Relaxed structures: MnPt5Ni6

Biaxial strain was applied to MnPt5Ni6 in the (001) plane. Positive strain is tensile. The atoms and the rest of the lattice relaxed, so that the only stress is the imposed one.

MnPt5Ni6 (P4/mmm), -2% biaxial strain in the (001) plane, spin-polarized, relaxed in r2SCAN (VASP):
{"group": "P4/mmm", "cell": {"a": 2.662, "c": 21.754}, "sites": [["Mn", "1a", 0, 0, 0], ["Ni", "2h", 0.5, 0.5, 0.0792], ["Ni", "2h", 0.5, 0.5, 0.2475], ["Ni", "2h", 0.5, 0.5, 0.416], ["Pt", "1b", 0, 0, 0.5], ["Pt", "2g", 0, 0, 0.1641], ["Pt", "2g", 0, 0, 0.3316]]}

MnPt5Ni6 (P4/mmm), -2% biaxial strain in the (001) plane, spin-polarized, relaxed in PBEsol (VASP):
{"group": "P4/mmm", "cell": {"a": 2.624, "c": 21.74}, "sites": [["Mn", "1a", 0, 0, 0], ["Ni", "2h", 0.5, 0.5, 0.0769], ["Ni", "2h", 0.5, 0.5, 0.2469], ["Ni", "2h", 0.5, 0.5, 0.4155], ["Pt", "1b", 0, 0, 0.5], ["Pt", "2g", 0, 0, 0.1627], ["Pt", "2g", 0, 0, 0.3311]]}

MnPt5Ni6 (P4/mmm), -1% biaxial strain in the (001) plane, spin-polarized, relaxed in r2SCAN (VASP):
{"group": "P4/mmm", "cell": {"a": 2.69, "c": 21.439}, "sites": [["Mn", "1a", 0, 0, 0], ["Ni", "2h", 0.5, 0.5, 0.0788], ["Ni", "2h", 0.5, 0.5, 0.2472], ["Ni", "2h", 0.5, 0.5, 0.4159], ["Pt", "1b", 0, 0, 0.5], ["Pt", "2g", 0, 0, 0.1638], ["Pt", "2g", 0, 0, 0.3314]]}

MnPt5Ni6 (P4/mmm), -1% biaxial strain in the (001) plane, spin-polarized, relaxed in PBEsol (VASP):
{"group": "P4/mmm", "cell": {"a": 2.651, "c": 21.455}, "sites": [["Mn", "1a", 0, 0, 0], ["Ni", "2h", 0.5, 0.5, 0.0766], ["Ni", "2h", 0.5, 0.5, 0.2467], ["Ni", "2h", 0.5, 0.5, 0.4154], ["Pt", "1b", 0, 0, 0.5], ["Pt", "2g", 0, 0, 0.1626], ["Pt", "2g", 0, 0, 0.331]]}

MnPt5Ni6 (P4/mmm), +1% biaxial strain in the (001) plane, spin-polarized, relaxed in r2SCAN (VASP):
{"group": "P4/mmm", "cell": {"a": 2.744, "c": 20.809}, "sites": [["Mn", "1a", 0, 0, 0], ["Ni", "2h", 0.5, 0.5, 0.0773], ["Ni", "2h", 0.5, 0.5, 0.2464], ["Ni", "2h", 0.5, 0.5, 0.4157], ["Pt", "1b", 0, 0, 0.5], ["Pt", "2g", 0, 0, 0.1629], ["Pt", "2g", 0, 0, 0.3308]]}

MnPt5Ni6 (P4/mmm), +1% biaxial strain in the (001) plane, spin-polarized, relaxed in PBEsol (VASP):
{"group": "P4/mmm", "cell": {"a": 2.704, "c": 20.824}, "sites": [["Mn", "1a", 0, 0, 0], ["Ni", "2h", 0.5, 0.5, 0.0755], ["Ni", "2h", 0.5, 0.5, 0.246], ["Ni", "2h", 0.5, 0.5, 0.4152], ["Pt", "1b", 0, 0, 0.5], ["Pt", "2g", 0, 0, 0.1617], ["Pt", "2g", 0, 0, 0.3304]]}

MnPt5Ni6 (P4/mmm), +2% biaxial strain in the (001) plane, spin-polarized, relaxed in r2SCAN (VASP):
{"group": "P4/mmm", "cell": {"a": 2.771, "c": 20.464}, "sites": [["Mn", "1a", 0, 0, 0], ["Ni", "2h", 0.5, 0.5, 0.0761], ["Ni", "2h", 0.5, 0.5, 0.2457], ["Ni", "2h", 0.5, 0.5, 0.4155], ["Pt", "1b", 0, 0, 0.5], ["Pt", "2g", 0, 0, 0.1623], ["Pt", "2g", 0, 0, 0.3304]]}

MnPt5Ni6 (P4/mmm), +2% biaxial strain in the (001) plane, spin-polarized, relaxed in PBEsol (VASP):
{"group": "P4/mmm", "cell": {"a": 2.731, "c": 20.481}, "sites": [["Mn", "1a", 0, 0, 0], ["Ni", "2h", 0.5, 0.5, 0.0744], ["Ni", "2h", 0.5, 0.5, 0.2454], ["Ni", "2h", 0.5, 0.5, 0.415], ["Pt", "1b", 0, 0, 0.5], ["Pt", "2g", 0, 0, 0.161], ["Pt", "2g", 0, 0, 0.33]]}

MnPt5Ni6 (P4/mmm), +2% biaxial strain in the (001) plane, other dimensions held, spin-polarized, relaxed in r2SCAN (VASP):
{"group": "P4/mmm", "cell": {"a": 2.771, "c": 21.132}, "sites": [["Mn", "1a", 0, 0, 0], ["Ni", "2h", 0.5, 0.5, 0.0787], ["Ni", "2h", 0.5, 0.5, 0.247], ["Ni", "2h", 0.5, 0.5, 0.4159], ["Pt", "1b", 0, 0, 0.5], ["Pt", "2g", 0, 0, 0.1638], ["Pt", "2g", 0, 0, 0.3312]]}

MnPt5Ni6 (P4/mmm), +2% biaxial strain in the (001) plane, other dimensions held, spin-polarized, relaxed in PBEsol (VASP):
{"group": "P4/mmm", "cell": {"a": 2.731, "c": 21.15}, "sites": [["Mn", "1a", 0, 0, 0], ["Ni", "2h", 0.5, 0.5, 0.0769], ["Ni", "2h", 0.5, 0.5, 0.2467], ["Ni", "2h", 0.5, 0.5, 0.4155], ["Pt", "1b", 0, 0, 0.5], ["Pt", "2g", 0, 0, 0.1628], ["Pt", "2g", 0, 0, 0.3309]]}
